Computed properties of Sc2Fe2CSn2 (C2/m)

The starting structure is a calculated one from the Alexandria database (agm002258812).

r2SCAN: meta-GGA DFT (VASP), gave the structure
PBEsol: plane-wave DFT (GPAW), relaxed for itself
LAK: meta-GGA DFT (VASP), at the r2SCAN geometry
LDA: plane-wave DFT (VASP), at the r2SCAN geometry

Computing times, on virtual CPUs of a shared AMD EPYC server
Method | k-points | One run
r2SCAN (VASP) | 11×11×11 | not given
r2SCAN (GPAW) | 11×11×11 | 66 min on 8 CPUs
PBEsol (GPAW) | 11×11×11 | 18 min on 8 CPUs
LDA (VASP) | 11×11×11 | not given
MVS (VASP) | 11×11×11 | not given
LAK (VASP) | 11×11×11 | not given
One run is the wall time to compute the 7-atom cell from scratch, at fixed geometry with those k-points, plus any analysis of its bands, orbitals and charges, which differs between methods.

r2SCAN tends to overstate a metal's moments. The formation energy's elemental references include diamond-cubic C. The density of states is a broadened average over interpolated bands, and can be 20% or more from the value at the Fermi level itself. The spins were started parallel.

The crystal is monoclinic (C2/m). Its primitive cell in fractional coordinates:
a, b, c = 3.387, 5.847, 6.828 Å; α, β, γ = 71.09°, 104.36°, 106.84°
C 0 0 0
Sc 0.5494 0.8637 0.2351
Sc 0.4506 0.1363 0.7649
Fe 0.8085 0.6694 0.9476
Fe 0.1915 0.3306 0.0524
Sn 0.8522 0.3508 0.3535
Sn 0.1478 0.6492 0.6465

Formation energy (eV/atom): r2SCAN gives −0.381, PBEsol gives −0.418
Spin moment per atom (μB): r2SCAN gives 0.77, PBEsol gives 0.26, LAK gives 0.80, LDA gives 0.53
Volume per atom (Å³): r2SCAN gives 17.24, PBEsol gives 16.10
Density of states within 0.4 eV of E_F (states/eV per atom): r2SCAN gives 0.42, PBEsol gives 0.75, LAK gives 0.37, LDA gives 0.80

It has no band gap in r2SCAN, and the states at the Fermi level are mainly Fe d and Sc d.